Relaxed structures: Cd2Zn4SeTe5

One point defect at a time was put into Cd2Zn4SeTe5: Zn vacancy (site 1 of 4); Te vacancy (site 5 of 5). The perfect cell has 24 atoms. Its lattice was held, and the atoms relaxed.

Cd2Zn4SeTe5 (P1), relaxed in r2SCAN:
24
Lattice="0 -8.7324 0 2.5568 4.3662 -7.1691 8.827 -2.1831 7.126" pbc="T T T"
Cd 3.787 -2.182 -5.397
Cd 3.787 2.184 -5.397
Te 7.755 -4.366 -2.806
Te 7.755 0 -2.806
Te 3.635 -6.55 -2.618
Te 3.635 -2.183 -2.618
Zn 2.351 -4.366 -1.851
Zn 2.351 0 -1.851
Cd 6.337 -6.549 -1.773
Cd 6.337 -2.183 -1.773
Te 2.644 -4.366 0.781
Te 9.977 -4.367 0.797
Te 2.644 0 0.781
Te 9.977 0 0.797
Te 6.377 -6.55 1.021
Te 6.377 -2.184 1.021
Zn 5.094 -4.366 1.74
Zn 5.094 0 1.74
Zn 8.872 -6.549 1.91
Zn 8.872 -2.183 1.91
Se 8.833 -6.55 4.455
Se 8.833 -2.183 4.455
Zn 7.694 -8.732 5.252
Zn 7.694 -4.366 5.252

Cd2Zn4SeTe5 (P1), relaxed in PBEsol:
24
Lattice="0 -8.6626 0 2.5298 4.3313 -7.1049 8.7508 -2.1657 7.0683" pbc="T T T"
Cd 3.747 -2.165 -5.347
Cd 3.747 2.167 -5.347
Te 7.681 -4.331 -2.777
Te 7.681 0.001 -2.777
Te 3.608 -6.498 -2.592
Te 3.608 -2.166 -2.592
Cd 6.282 -6.496 -1.752
Zn 2.332 -4.332 -1.836
Cd 6.282 -2.165 -1.752
Zn 2.332 0 -1.836
Te 2.614 -4.331 0.775
Te 9.885 -4.332 0.794
Te 2.614 0.001 0.775
Te 9.885 -0.001 0.794
Te 6.32 -6.498 1.016
Te 6.32 -2.166 1.016
Zn 5.043 -4.332 1.724
Zn 5.043 0 1.724
Zn 8.797 -6.497 1.901
Zn 8.797 -2.166 1.901
Se 8.753 -6.497 4.421
Se 8.753 -2.166 4.421
Zn 7.629 -8.663 5.21
Zn 7.629 -4.331 5.21

A neutral Zn vacancy (site 1 of 4) in Cd2Zn4SeTe5 (P1), 24-atom cell, relaxed in r2SCAN:
23
Lattice="0 -8.7324 0 2.5568 4.3662 -7.1691 8.827 -2.1831 7.126" pbc="T T T"
Cd 3.821 -2.104 -5.34
Cd 3.815 2.103 -5.346
Te 7.731 -4.37 -2.782
Te 7.75 0.009 -2.815
Te 3.563 -6.474 -2.55
Te 3.581 -2.262 -2.54
Zn 2.375 -0.004 -1.88
Cd 6.266 -2.155 -1.807
Cd 6.248 2.162 -1.819
Te 2.703 -4.366 0.607
Te 10.005 -4.372 0.806
Te 2.63 -0.002 0.806
Te 9.999 0.002 0.795
Te 6.381 -6.547 0.996
Te 6.399 -2.18 1.018
Zn 5.056 -4.362 1.723
Zn 5.096 0.004 1.754
Zn 8.915 -2.186 1.937
Zn 8.873 -6.551 1.987
Se 8.857 -6.556 4.445
Se 8.829 -2.185 4.466
Zn 7.722 -8.638 5.214
Zn 7.742 -4.461 5.204

A neutral Zn vacancy (site 1 of 4) in Cd2Zn4SeTe5 (P1), 24-atom cell, relaxed in PBEsol:
23
Lattice="0 -8.6626 0 2.5298 4.3313 -7.1049 8.7508 -2.1657 7.0683" pbc="T T T"
Cd 3.794 -2.076 -5.276
Cd 3.784 2.076 -5.284
Te 7.665 0.007 -2.795
Te 7.664 -4.334 -2.747
Te 3.509 -6.375 -2.505
Te 3.522 -2.295 -2.495
Zn 2.377 -0.005 -1.872
Cd 6.193 -2.141 -1.796
Cd 6.18 2.147 -1.805
Te 2.665 -4.331 0.547
Te 9.923 -4.338 0.807
Te 2.602 -0.002 0.802
Te 9.912 0.005 0.794
Te 6.331 -6.492 0.989
Te 6.343 -2.164 1.007
Zn 4.991 -4.327 1.692
Zn 5.05 0.005 1.739
Zn 8.838 -2.168 1.926
Zn 8.802 -6.496 1.982
Se 8.821 -6.501 4.43
Se 8.754 -2.168 4.437
Zn 7.666 -8.57 5.175
Zn 7.67 -4.424 5.162

A neutral Te vacancy (site 5 of 5) in Cd2Zn4SeTe5 (P1), 24-atom cell, relaxed in r2SCAN:
23
Lattice="0 -8.7324 0 2.5568 4.3662 -7.1691 8.827 -2.1831 7.126" pbc="T T T"
Cd 3.155 2.158 -6.223
Cd 3.942 -2.184 -5.388
Te 3.631 2.177 -3.11
Te 7.742 -4.364 -2.777
Te 3.683 -2.175 -2.618
Te 7.999 0.014 -2.636
Cd 6.243 2.116 -1.964
Zn 2.533 -4.496 -1.893
Zn 2.508 0.133 -1.906
Cd 6.383 -2.112 -1.796
Te 2.627 -0.066 0.723
Te 2.674 -4.308 0.759
Te 6.33 -6.555 0.94
Te 10.036 -4.375 0.86
Te 6.399 -2.154 1.041
Zn 5.042 -8.722 1.781
Zn 5.109 -4.354 1.86
Zn 8.586 -6.142 2.187
Zn 8.651 -2.605 2.232
Se 8.904 -6.597 4.539
Se 8.902 -2.143 4.575
Zn 7.701 -8.73 5.161
Zn 7.951 -4.373 5.882

A neutral Te vacancy (site 5 of 5) in Cd2Zn4SeTe5 (P1), 24-atom cell, relaxed in PBEsol:
23
Lattice="0 -8.6626 0 2.5298 4.3313 -7.1049 8.7508 -2.1657 7.0683" pbc="T T T"
Cd 3.117 2.136 -6.151
Cd 3.912 -2.167 -5.337
Te 3.603 2.158 -3.103
Te 7.665 -4.327 -2.746
Te 3.651 -2.156 -2.589
Te 7.939 0.013 -2.608
Cd 6.19 2.094 -1.952
Zn 2.512 -4.463 -1.88
Zn 2.485 0.135 -1.891
Cd 6.326 -2.089 -1.778
Te 2.592 -0.079 0.721
Te 2.645 -4.266 0.753
Te 6.259 -6.5 0.919
Te 9.96 -4.341 0.854
Te 6.335 -2.134 1.031
Zn 4.992 -8.65 1.766
Zn 5.064 -4.317 1.848
Zn 8.507 -6.099 2.165
Zn 8.58 -2.577 2.213
Se 8.823 -6.534 4.518
Se 8.818 -2.137 4.557
Zn 7.63 -8.66 5.147
Zn 7.895 -4.342 5.824
